Relaxed structures: LaMn2AlGaC

In LaMn2AlGaC, every C atom was replaced by B, Si or Ge. Each began in the structure of LaMn2AlGaC, and the atoms and the lattice relaxed within its symmetry.

LaMn2AlGaC (P4mm), spin-polarized, relaxed in LDA (VASP):
{"group": "P4mm", "cell": {"a": 3.897, "c": 5.616}, "sites": [["Al", "1b", 0.5, 0.5, 0.7572], ["C", "1a", 0, 0, 0.5016], ["Ga", "1b", 0.5, 0.5, 0.237], ["La", "1a", 0, 0, 0.0053], ["Mn", "2c", 0, 0.5, 0.4994]]}

LaMn2AlGaC (P4mm), spin-polarized, relaxed in MS-PBEl (VASP):
{"group": "P4mm", "cell": {"a": 3.949, "c": 5.796}, "sites": [["Al", "1b", 0.5, 0.5, 0.7586], ["C", "1a", 0, 0, 0.5023], ["Ga", "1b", 0.5, 0.5, 0.2349], ["La", "1a", 0, 0, 0.0046], ["Mn", "2c", 0, 0.5, 0.4998]]}

LaMn2AlGaB (P4mm), spin-polarized, relaxed in LDA (VASP):
{"group": "P4mm", "cell": {"a": 3.984, "c": 5.62}, "sites": [["Al", "1b", 0.5, 0.5, 0.7504], ["B", "1a", 0, 0, 0.5082], ["Ga", "1b", 0.5, 0.5, 0.2411], ["La", "1a", 0, 0, 0.0065], ["Mn", "2c", 0, 0.5, 0.4969]]}

LaMn2AlGaB (P4mm), spin-polarized, relaxed in r2SCAN (our DFT code) (doubtful):
{"group": "P4mm", "cell": {"a": 4.177, "c": 5.763}, "sites": [["Al", "1b", 0.5, 0.5, 0.761], ["B", "1a", 0, 0, 0.5057], ["Ga", "1b", 0.5, 0.5, 0.2352], ["La", "1a", 0, 0, 0.0039], ["Mn", "2c", 0, 0.5, 0.4971]]}

LaMn2AlGaB (P4mm), spin-polarized, relaxed in MS-PBEl (VASP) (doubtful):
{"group": "P4mm", "cell": {"a": 4.043, "c": 5.836}, "sites": [["Al", "1b", 0.5, 0.5, 0.7564], ["B", "1a", 0, 0, 0.5067], ["Ga", "1b", 0.5, 0.5, 0.2351], ["La", "1a", 0, 0, 0.0045], ["Mn", "2c", 0, 0.5, 0.4986]]}

LaMn2AlGaSi (P4mm), spin-polarized, relaxed in LDA (VASP):
{"group": "P4mm", "cell": {"a": 4.157, "c": 5.839}, "sites": [["Al", "1b", 0.5, 0.5, 0.7208], ["Ga", "1b", 0.5, 0.5, 0.2318], ["La", "1a", 0, 0, 0.0522], ["Mn", "2c", 0, 0.5, 0.4643], ["Si", "1a", 0, 0, 0.5666]]}

LaMn2AlGaSi (P4mm), spin-polarized, relaxed in r2SCAN (our DFT code) (doubtful):
{"group": "P4mm", "cell": {"a": 4.48, "c": 5.819}, "sites": [["Al", "1b", 0.5, 0.5, 0.754], ["Ga", "1b", 0.5, 0.5, 0.2311], ["La", "1a", 0, 0, 0.0162], ["Mn", "2c", 0, 0.5, 0.488], ["Si", "1a", 0, 0, 0.5227]]}

LaMn2AlGaSi (P4mm), spin-polarized, relaxed in MS-PBEl (VASP) (doubtful):
{"group": "P4mm", "cell": {"a": 4.469, "c": 5.811}, "sites": [["Al", "1b", 0.5, 0.5, 0.7517], ["Ga", "1b", 0.5, 0.5, 0.2347], ["La", "1a", 0, 0, 0.0163], ["Mn", "2c", 0, 0.5, 0.4874], ["Si", "1a", 0, 0, 0.5226]]}

LaMn2AlGaGe (P4mm), spin-polarized, relaxed in LDA (VASP):
{"group": "P4mm", "cell": {"a": 4.198, "c": 5.934}, "sites": [["Al", "1b", 0.5, 0.5, 0.712], ["Ga", "1b", 0.5, 0.5, 0.2298], ["Ge", "1a", 0, 0, 0.5832], ["La", "1a", 0, 0, 0.0667], ["Mn", "2c", 0, 0.5, 0.4542]]}

LaMn2AlGaGe (P4mm), spin-polarized, relaxed in r2SCAN (our DFT code) (doubtful):
{"group": "P4mm", "cell": {"a": 4.574, "c": 5.833}, "sites": [["Al", "1b", 0.5, 0.5, 0.7558], ["Ga", "1b", 0.5, 0.5, 0.2288], ["Ge", "1a", 0, 0, 0.525], ["La", "1a", 0, 0, 0.0182], ["Mn", "2c", 0, 0.5, 0.4861]]}

LaMn2AlGaGe (P4mm), spin-polarized, relaxed in HSE06 (our DFT code) (doubtful):
{"group": "P4mm", "cell": {"a": 4.37, "c": 6.772}, "sites": [["Al", "1b", 0.5, 0.5, 0.7475], ["Ga", "1b", 0.5, 0.5, 0.1762], ["Ge", "1a", 0, 0, 0.6401], ["La", "1a", 0, 0, 0.0668], ["Mn", "2c", 0, 0.5, 0.4347]]}
